Relaxed structures: Zr3Se2Te4

In Zr3Se2Te4, every Zr atom was replaced by Ti, Sn or Hf. Each began in the structure of Zr3Se2Te4, and the atoms and the lattice relaxed within its symmetry.

Zr3Se2Te4 (P-3m1), relaxed in optB88-vdW (CP2K):
{"group": "P-3m1", "cell": {"a": 3.928, "c": 20.034}, "sites": [["Se", "2d", "1/3", "2/3", 0.0773], ["Te", "2d", "1/3", "2/3", 0.418], ["Te", "2d", "1/3", "2/3", 0.7651], ["Zr", "1a", 0, 0, 0], ["Zr", "2c", 0, 0, 0.3264]]}

Hf3Se2Te4 (P-3m1), relaxed in optB88-vdW (CP2K):
{"group": "P-3m1", "cell": {"a": 3.916, "c": 20.062}, "sites": [["Hf", "1a", 0, 0, 0], ["Hf", "2c", 0, 0, 0.3254], ["Se", "2d", "1/3", "2/3", 0.0758], ["Te", "2d", "1/3", "2/3", 0.4153], ["Te", "2d", "1/3", "2/3", 0.7642]]}

Sn3Se2Te4 (P-3m1), held on the lattice of Zr3Se2Te4, relaxed in rVV10 (our DFT code):
{"group": "P-3m1", "cell": {"a": 3.934, "c": 19.776}, "sites": [["Se", "2d", "1/3", "2/3", 0.0826], ["Sn", "1a", 0, 0, 0], ["Sn", "2c", 0, 0, 0.3272], ["Te", "2d", "1/3", "2/3", 0.4282], ["Te", "2d", "1/3", "2/3", 0.7708]]}

Sn3Se2Te4 (P-3m1), held on the lattice of Zr3Se2Te4, relaxed in r2SCAN+D3(BJ) (our DFT code):
{"group": "P-3m1", "cell": {"a": 3.908, "c": 19.715}, "sites": [["Se", "2d", "1/3", "2/3", 0.0788], ["Sn", "1a", 0, 0, 0], ["Sn", "2c", 0, 0, 0.3266], ["Te", "2d", "1/3", "2/3", 0.4199], ["Te", "2d", "1/3", "2/3", 0.7659]]}

Sn3Se2Te4 (P-3m1), held on the lattice of Zr3Se2Te4, relaxed in HSE06+D3(BJ) (our DFT code):
{"group": "P-3m1", "cell": {"a": 3.807, "c": 18.891}, "sites": [["Se", "2d", "1/3", "2/3", 0.0829], ["Sn", "1a", 0, 0, 0], ["Sn", "2c", 0, 0, 0.3276], ["Te", "2d", "1/3", "2/3", 0.4268], ["Te", "2d", "1/3", "2/3", 0.7695]]}
